Tetragonal LaAgBiF from first principles

This crystal was derived from LaAgAsF (P4/nmm) by replacing As by Bi.

Structure relaxed by r2SCAN in the program VASP. Relaxed separately: the hybrid HSE06 (VASP), PBEsol (GPAW) and the machine-learned potential PET-MAD-S 1.6.

Computing times, on virtual CPUs of a shared Intel Xeon server
Method | k-points | One run
r2SCAN (VASP) | 9×9×4 | not given
r2SCAN (GPAW) | 9×9×4 | 8.1 min on 8 CPUs
PBEsol (GPAW) | 9×9×4 | 5.4 min on 4 CPUs
v2-sregTM (VASP) | 9×9×4 | not given
HSE06 (VASP) | 8×8×4 | not given
PET-MAD-S 1.6 | n/a | under 1 s on 1 CPU
One run is the wall time to compute the 8-atom cell from scratch, at fixed geometry with those k-points, plus any analysis of its bands, orbitals and charges, which differs between methods. HSE06 (VASP) takes its exact exchange from every second k-point along each axis.

Spin-orbit coupling is left out of the properties listed below, though the crystal holds Bi. The density of states is a broadened average over interpolated bands, and can be 20% or more from the value at the Fermi level itself.

Property | Method and value
Band gap (eV) | r2SCAN gives 0.18, HSE06 gives 0.30, PBEsol gives 0.00
Formation energy (eV/atom) | r2SCAN gives −1.857, HSE06 gives −1.816, PBEsol gives −1.669, PET-MAD-S 1.6 gives −1.844
Volume per atom (Å³) | r2SCAN gives 22.31, HSE06 gives 22.35, PBEsol gives 21.39, PET-MAD-S 1.6 gives 22.17
Bulk modulus (GPa) | PET-MAD-S 1.6 gives 69
Density of states at E_F (states/eV per atom) | PBEsol gives 0.04

At 0 K, PET-MAD-S 1.6 finds no imaginary vibration in a supercell of 32 atoms.

Tetragonal, P4/nmm (No. 129, origin choice 1), with a = 4.368 Å, c = 9.358 Å
F 2b (0, 0, 1/2)
Bi 2c (0, 1/2, 0.210)
Ag 2a (0, 0, 0)
La 2c (1/2, 0, 0.341)